Computed properties of LiAgAsCl (Pmmn)

The starting structure is that of LiCuS2 (Pnnm), with S replaced by equal parts of As and Cl and Cu replaced by Ag in one ordered arrangement.

Method
Structure relaxed by PBEsol in the program VASP.

Computing times, on virtual CPUs of a shared Intel Xeon (Granite Rapids) server
Method | k-points | One run
PBEsol (VASP) | 8×5×8 | not given
r2SCAN+SOC (our DFT code) | 8×5×8 | 9.6 min on 2 CPUs
One run is the wall time to compute the 8-atom cell from scratch, at fixed geometry with those k-points, plus any analysis of its bands, orbitals and charges, which differs between methods.

A machine-learned potential finds that this structure, once disturbed, distorts and gains at least 31 meV per atom. The density of states is a broadened average over interpolated bands, and can be 20% or more from the value at the Fermi level itself. A review of the runs doubts the density of states, as the k-mesh, or the interpolation on it, may be too coarse.

Structure
The crystal is orthorhombic (Pmmn). Its primitive cell in extended XYZ format, in Å:
8
Lattice="4.684 0 0 0 7.1883 0 0 0 4.6761" pbc="T T T"
Li 2.342 3.047 0.585
Li 0 4.141 2.923
Cl 0 3.393 0.585
Cl 2.342 3.795 2.923
As 2.342 0.008 0.585
As 0 7.18 2.923
Ag 0 6.067 0.585
Ag 2.342 1.121 2.923

Properties
Formation energy (eV/atom): PBEsol gives −0.652
Volume per atom (Å³): PBEsol gives 19.68
Density of states at E_F (states/eV per atom): PBEsol gives 0.22

It has no band gap in PBEsol, and the states at the Fermi level are mainly As p and Ag d. The machine-learned potential MACE-MPA-0 has no result, as it relaxes the parent to another structure.